Relaxed structures: W2MoSi6

Biaxial strain was applied to W2MoSi6 in the (100) plane. Positive strain is tensile. Indices refer to the conventional cell of the ordered crystal (C222). On the hexagonal axes of the simpler crystal in which Mo and W aren't told apart, (100) is of the type {11-20}. The atoms and the rest of the lattice relaxed, so that the only stress is the imposed one.

W2MoSi6 (C222), +0.5% biaxial strain in the (100) plane, relaxed in PBEsol (VASP):
{"group": "C222", "cell": {"a": 4.564, "b": 7.973, "c": 6.627}, "sites": [["Mo", "2c", 0, 0.5, 0.5], ["Si", "4h", 0, 0.1632, 0.5], ["Si", "8l", 0.2468, 0.0818, 0.1674], ["W", "4k", 0.25, 0.25, 0.8333]]}

W2MoSi6 (C222), +1% biaxial strain in the (100) plane, relaxed in PBEsol (VASP):
{"group": "C222", "cell": {"a": 4.553, "b": 8.013, "c": 6.659}, "sites": [["Mo", "2c", 0, 0.5, 0.5], ["Si", "4h", 0, 0.1631, 0.5], ["Si", "8l", 0.247, 0.0819, 0.1674], ["W", "4k", 0.25, 0.25, 0.8333]]}

W2MoSi6 (C222), +1.5% biaxial strain in the (100) plane, relaxed in PBEsol (VASP):
{"group": "C222", "cell": {"a": 4.543, "b": 8.052, "c": 6.692}, "sites": [["Mo", "2c", 0, 0.5, 0.5], ["Si", "4h", 0, 0.163, 0.5], ["Si", "8l", 0.2471, 0.082, 0.1674], ["W", "4k", 0.25, 0.25, 0.8332]]}

W2MoSi6 (C222), +1.5% biaxial strain in the (100) plane, other dimensions held, relaxed in PBEsol (VASP):
{"group": "C222", "cell": {"a": 4.576, "b": 8.052, "c": 6.692}, "sites": [["Mo", "2c", 0, 0.5, 0.5], ["Si", "4h", 0, 0.1631, 0.5], ["Si", "8l", 0.2471, 0.082, 0.1674], ["W", "4k", 0.25, 0.25, 0.8332]]}
